ScY2Zn8In (Pmm2)

ScY2Zn8In was derived from LiY2Zn8In (Pmm2; itself made from LiYGa4 by substitution) by replacing Li by Sc.

VASP relaxed the cell in PBE, with PBE PAW potentials (Sc_sv, Zn, Y_sv, In_d), a 520 eV cutoff, Gaussian smearing of 0.1 eV. A copy was also relaxed with the machine-learned potential PET-MAD-S 1.6.

Computing times, on virtual CPUs of a shared server
Method | k-points | One run
PBE (VASP) | 7×5×4 | 2.9 min on 8 CPUs
PET-MAD-S 1.6 | n/a | under 1 s on 1 CPU
One run is the wall time to compute the 12-atom cell from scratch, at fixed geometry with those k-points, plus any analysis of its bands, orbitals and charges, which differs between methods.

The relaxed crystal lies within 0.1 Å of the higher symmetry Pmmm. In a test of crystals so near a higher symmetry, about one in twenty had stopped over 1 meV per atom short of its minimum. The density of states is a broadened average over interpolated bands, and can be 20% or more from the value at the Fermi level itself.

Property | Method and value
Formation energy (eV/atom) | PBE gives −0.312, PET-MAD-S 1.6 gives −0.390
Volume per atom (Å³) | PBE gives 19.11, PET-MAD-S 1.6 gives 18.53
Bulk modulus (GPa) | PET-MAD-S 1.6 gives 72
Density of states within 0.4 eV of E_F (states/eV per atom) | PBE gives 0.58

It has no band gap in PBE, and the states at the Fermi level are mainly Y d, Zn p and Sc d.

At 0 K, PET-MAD-S 1.6 finds no imaginary vibration in a supercell of 48 atoms.

The crystal is orthorhombic (Pmm2). Its primitive cell in fractional coordinates:
a, b, c = 4.449, 6.71, 7.683 Å; α, β, γ = 90°, 90°, 90°
Sc 0 0.5 0.0028
Zn 0.5 0.2721 0.1649
Zn 0 0.7548 0.33
Zn 0.5 0.7279 0.1649
Zn 0 0.2452 0.33
Zn 0 0.2542 0.6698
Zn 0.5 0.722 0.8354
Zn 0 0.7458 0.6698
Zn 0.5 0.278 0.8354
Y 0 0 0.9975
Y 0.5 0 0.5031
In 0.5 0.5 0.4964